Relaxed structures: Rb2KVF6

The amount of O in Rb2KVF6 was varied, by putting it in place of one F atom in cells of 20 and 10 atoms. In each cell the atoms and the lattice relaxed.

Rb2KVF6 (Fm-3m), spin-polarized, relaxed in PBEsol (GPAW):
{"group": "Fm-3m", "cell": {"a": 8.785}, "sites": [["F", "24e", 0, 0, 0.2204], ["K", "4b", 0, 0, 0.5], ["Rb", "8c", 0.25, 0.25, 0.25], ["V", "4a", 0, 0, 0]]}

Rb2KVF6 (Fm-3m), spin-polarized, relaxed in TPSS (VASP):
{"group": "Fm-3m", "cell": {"a": 9.0}, "sites": [["F", "24e", 0, 0, 0.2173], ["K", "4b", 0, 0, 0.5], ["Rb", "8c", 0.25, 0.25, 0.25], ["V", "4a", 0, 0, 0]]}

Rb2KVF6 (Fm-3m), spin-polarized, relaxed in PW91 (SIESTA):
{"group": "Fm-3m", "cell": {"a": 8.979}, "sites": [["F", "24e", 0, 0, 0.2182], ["K", "4b", 0, 0, 0.5], ["Rb", "8c", 0.25, 0.25, 0.25], ["V", "4a", 0, 0, 0]]}

O substituting for F in Rb2KVF6 (Fm-3m), 8.33% O, spin-polarized, relaxed in PBEsol (GPAW):
20
Lattice="5.0625 1.7998 3.0944 -0.0094 -5.3729 3.0944 5.0699 -3.5849 -6.2093" pbc="T T T"
F 3.97 -2.808 -4.815
Rb 3.853 -5.333 -3.079
Rb 6.312 -1.854 -3.079
F 6.113 -4.323 -1.439
F 3.963 -2.802 -1.356
F 1.138 -0.805 -1.346
F 3.895 -5.107 -0.081
F 6.114 -1.969 -0.081
Rb 1.326 -3.547 0.015
Rb 3.786 -0.068 0.015
V 0.015 -0.011 0.019
V 5.136 -3.632 0.082
O 6.086 -4.303 1.244
F 3.895 -2.754 1.278
F 1.133 -0.801 1.388
K 7.583 -5.362 3.078
F 1.125 -3.805 3.116
K 2.552 -1.805 3.126
F 3.962 0.207 3.116
F 3.956 -2.797 4.845

O substituting for F in Rb2KVF6 (Fm-3m), 8.33% O, spin-polarized, relaxed in PW91 (SIESTA):
20
Lattice="5.1765 1.8405 3.164 -0.0098 -5.494 3.164 5.1825 -3.6646 -6.3473" pbc="T T T"
F 4.075 -2.881 -4.931
Rb 3.956 -5.443 -3.145
Rb 6.451 -1.916 -3.145
F 6.235 -4.409 -1.463
F 4.055 -2.867 -1.381
F 1.156 -0.818 -1.356
F 3.987 -5.203 -0.088
F 6.234 -2.025 -0.088
Rb 1.367 -3.612 0.026
Rb 3.862 -0.085 0.026
V 0.017 -0.012 0.021
V 5.244 -3.708 0.075
O 6.201 -4.385 1.247
F 3.988 -2.82 1.289
F 1.15 -0.813 1.408
K 7.748 -5.479 3.142
F 1.142 -3.909 3.19
K 2.616 -1.85 3.204
F 4.067 0.226 3.19
F 4.06 -2.871 4.973

O substituting for F in Rb2KVF6 (Fm-3m), 16.7% O, spin-polarized, relaxed in PBEsol (GPAW):
10
Lattice="5.0687 1.792 -3.1039 5.0468 1.8075 3.0771 5.0468 -3.5686 -0.0268" pbc="T T T"
V 5.157 1.729 -2.995
F 8.966 -0.964 -1.819
O 6.107 1.058 -1.832
F 6.118 -1.971 -0.074
F 8.966 2.057 -0.074
Rb 3.832 -0.021 0.037
K 7.603 0 0
Rb 11.413 -0.006 0.01
F 9.018 -1.001 1.734
F 6.118 1.05 1.67

O substituting for F in Rb2KVF6 (Fm-3m), 16.7% O, spin-polarized, relaxed in TPSS (VASP):
10
Lattice="5.1893 1.8347 -3.1778 5.1669 1.8506 3.1503 5.1669 -3.6536 -0.0275" pbc="T T T"
V 5.272 1.777 -3.077
F 9.195 -0.997 -1.881
O 6.237 1.094 -1.895
F 6.248 -2.039 -0.077
F 9.195 2.128 -0.077
Rb 3.929 -0.026 0.045
K 7.782 0.001 -0.002
Rb 11.691 -0.01 0.018
F 6.248 1.086 1.728
F 9.248 -1.035 1.793

O substituting for F in Rb2KVF6 (Fm-3m), 16.7% O, spin-polarized, relaxed in PW91 (SIESTA):
10
Lattice="5.1814 1.8319 -3.173 5.1592 1.8477 3.1457 5.1592 -3.6481 -0.0273" pbc="T T T"
V 5.266 1.772 -3.07
F 9.174 -0.991 -1.875
O 6.224 1.095 -1.896
F 6.242 -2.028 -0.079
F 9.174 2.119 -0.079
K 7.774 -0.001 0.002
Rb 11.681 -0.016 0.027
Rb 3.931 -0.032 0.055
F 6.242 1.082 1.716
F 9.225 -1.027 1.779
